Relaxed structures: HfZrO4

Biaxial strain was applied to HfZrO4 in the (100) plane. Positive strain is tensile. Indices refer to the conventional cell of the ordered crystal (Cmmm). On the tetragonal axes of the simpler crystal in which Zr and Hf aren't told apart, (100) is of the type {110}. The atoms and the rest of the lattice relaxed, so that the only stress is the imposed one.

HfZrO4 (Cmmm), relaxed in r2SCAN-L (VASP):
{"group": "Cmmm", "cell": {"a": 6.852, "b": 6.866, "c": 3.235}, "sites": [["Hf", "2a", 0, 0, 0], ["O", "4g", 0.1964, 0.5, 0], ["O", "4j", 0, 0.193, 0.5], ["Zr", "2c", 0, 0.5, 0.5]]}

HfZrO4 (Cmmm), +0.5% biaxial strain in the (100) plane, relaxed in r2SCAN (VASP):
{"group": "Cmmm", "cell": {"a": 6.828, "b": 6.892, "c": 3.249}, "sites": [["Hf", "2a", 0, 0, 0], ["O", "4g", 0.1961, 0.5, 0], ["O", "4j", 0, 0.1924, 0.5], ["Zr", "2c", 0, 0.5, 0.5]]}

HfZrO4 (Cmmm), +0.5% biaxial strain in the (100) plane, relaxed in PBEsol (Quantum ESPRESSO):
{"group": "Cmmm", "cell": {"a": 6.823, "b": 6.883, "c": 3.242}, "sites": [["Hf", "2a", 0, 0, 0], ["O", "4g", 0.195, 0.5, 0], ["O", "4j", 0, 0.1934, 0.5], ["Zr", "2c", 0, 0.5, 0.5]]}

HfZrO4 (Cmmm), +0.5% biaxial strain in the (100) plane, relaxed in r2SCAN-L (VASP):
{"group": "Cmmm", "cell": {"a": 6.838, "b": 6.901, "c": 3.251}, "sites": [["Hf", "2a", 0, 0, 0], ["O", "4g", 0.196, 0.5, 0], ["O", "4j", 0, 0.1927, 0.5], ["Zr", "2c", 0, 0.5, 0.5]]}

HfZrO4 (Cmmm), +1% biaxial strain in the (100) plane, relaxed in r2SCAN (VASP):
{"group": "Cmmm", "cell": {"a": 6.814, "b": 6.927, "c": 3.265}, "sites": [["Hf", "2a", 0, 0, 0], ["O", "4g", 0.1956, 0.5, 0], ["O", "4j", 0, 0.1922, 0.5], ["Zr", "2c", 0, 0.5, 0.5]]}

HfZrO4 (Cmmm), +1% biaxial strain in the (100) plane, relaxed in PBEsol (Quantum ESPRESSO):
{"group": "Cmmm", "cell": {"a": 6.81, "b": 6.917, "c": 3.259}, "sites": [["Hf", "2a", 0, 0, 0], ["O", "4g", 0.1946, 0.5, 0], ["O", "4j", 0, 0.1931, 0.5], ["Zr", "2c", 0, 0.5, 0.5]]}

HfZrO4 (Cmmm), +1% biaxial strain in the (100) plane, relaxed in r2SCAN-L (VASP):
{"group": "Cmmm", "cell": {"a": 6.824, "b": 6.935, "c": 3.267}, "sites": [["Hf", "2a", 0, 0, 0], ["O", "4g", 0.1955, 0.5, 0], ["O", "4j", 0, 0.1925, 0.5], ["Zr", "2c", 0, 0.5, 0.5]]}

HfZrO4 (Cmmm), +1.5% biaxial strain in the (100) plane, relaxed in r2SCAN (VASP):
{"group": "Cmmm", "cell": {"a": 6.801, "b": 6.961, "c": 3.281}, "sites": [["Hf", "2a", 0, 0, 0], ["O", "4g", 0.1952, 0.5, 0], ["O", "4j", 0, 0.1919, 0.5], ["Zr", "2c", 0, 0.5, 0.5]]}

HfZrO4 (Cmmm), +1.5% biaxial strain in the (100) plane, relaxed in PBEsol (Quantum ESPRESSO):
{"group": "Cmmm", "cell": {"a": 6.796, "b": 6.951, "c": 3.275}, "sites": [["Hf", "2a", 0, 0, 0], ["O", "4g", 0.1941, 0.5, 0], ["O", "4j", 0, 0.1929, 0.5], ["Zr", "2c", 0, 0.5, 0.5]]}

HfZrO4 (Cmmm), +1.5% biaxial strain in the (100) plane, relaxed in r2SCAN-L (VASP):
{"group": "Cmmm", "cell": {"a": 6.811, "b": 6.969, "c": 3.283}, "sites": [["Hf", "2a", 0, 0, 0], ["O", "4g", 0.1951, 0.5, 0], ["O", "4j", 0, 0.1922, 0.5], ["Zr", "2c", 0, 0.5, 0.5]]}

HfZrO4 (Cmmm), +1.5% biaxial strain in the (100) plane, other dimensions held, relaxed in r2SCAN (VASP):
{"group": "Cmmm", "cell": {"a": 6.842, "b": 6.961, "c": 3.281}, "sites": [["Hf", "2a", 0, 0, 0], ["O", "4g", 0.1954, 0.5, 0], ["O", "4j", 0, 0.1918, 0.5], ["Zr", "2c", 0, 0.5, 0.5]]}

HfZrO4 (Cmmm), +1.5% biaxial strain in the (100) plane, other dimensions held, relaxed in PBEsol (Quantum ESPRESSO):
{"group": "Cmmm", "cell": {"a": 6.837, "b": 6.951, "c": 3.275}, "sites": [["Hf", "2a", 0, 0, 0], ["O", "4g", 0.1943, 0.5, 0], ["O", "4j", 0, 0.1928, 0.5], ["Zr", "2c", 0, 0.5, 0.5]]}

HfZrO4 (Cmmm), +1.5% biaxial strain in the (100) plane, other dimensions held, relaxed in r2SCAN-L (VASP):
{"group": "Cmmm", "cell": {"a": 6.852, "b": 6.969, "c": 3.283}, "sites": [["Hf", "2a", 0, 0, 0], ["O", "4g", 0.1953, 0.5, 0], ["O", "4j", 0, 0.1921, 0.5], ["Zr", "2c", 0, 0.5, 0.5]]}
